Relaxed structures: AlN

Films of AlN with (10-10) faces were cut to different thicknesses. Each has the bulk's composition, and bare surfaces. The in-plane lattice was held at the bulk's, and all atoms relaxed.

The (10-10) surface of AlN (P63mc), 5.4 Å film, relaxed in PBE (VASP):
8
Lattice="3.1286 0 0 0 5.0165 0 0 0 16.6126" pbc="T T F"
N 1.564 3.15 6.548
Al 1.564 4.907 6.823
Al 0 2.53 7.237
N 0 0.65 7.385
N 0 3.158 9.228
Al 0 0.021 9.375
Al 1.564 2.399 9.789
N 1.564 0.642 10.064

The (10-10) surface of AlN (P63mc), 8.1 Å film, relaxed in PBE (VASP):
12
Lattice="3.1286 0 0 0 5.0165 0 0 0 19.3221" pbc="T T F"
N 1.564 3.137 6.548
Al 1.564 4.897 6.774
Al 0 2.547 7.309
N 0 0.638 7.395
N 0 3.12 9.213
Al 0 0.009 9.268
N 1.564 0.611 10.109
Al 1.564 2.517 10.054
N 1.564 3.146 11.927
Al 1.564 0.038 12.013
Al 0 2.389 12.548
N 0 0.629 12.774

The (10-10) surface of AlN (P63mc), 10.8 Å film, relaxed in PBE (VASP):
16
Lattice="3.1286 0 0 0 5.0165 0 0 0 22.0315" pbc="T T F"
N 1.564 3.134 6.547
Al 1.564 4.894 6.766
Al 0 2.549 7.319
N 0 0.635 7.396
N 0 3.112 9.214
Al 0 5.014 9.253
N 1.564 0.609 10.113
Al 1.564 2.526 10.091
Al 1.564 0.018 11.94
N 1.564 3.117 11.918
N 0 0.604 12.818
Al 0 2.506 12.778
N 0 3.144 14.636
Al 0 0.04 14.713
Al 1.564 2.386 15.266
N 1.564 0.626 15.484
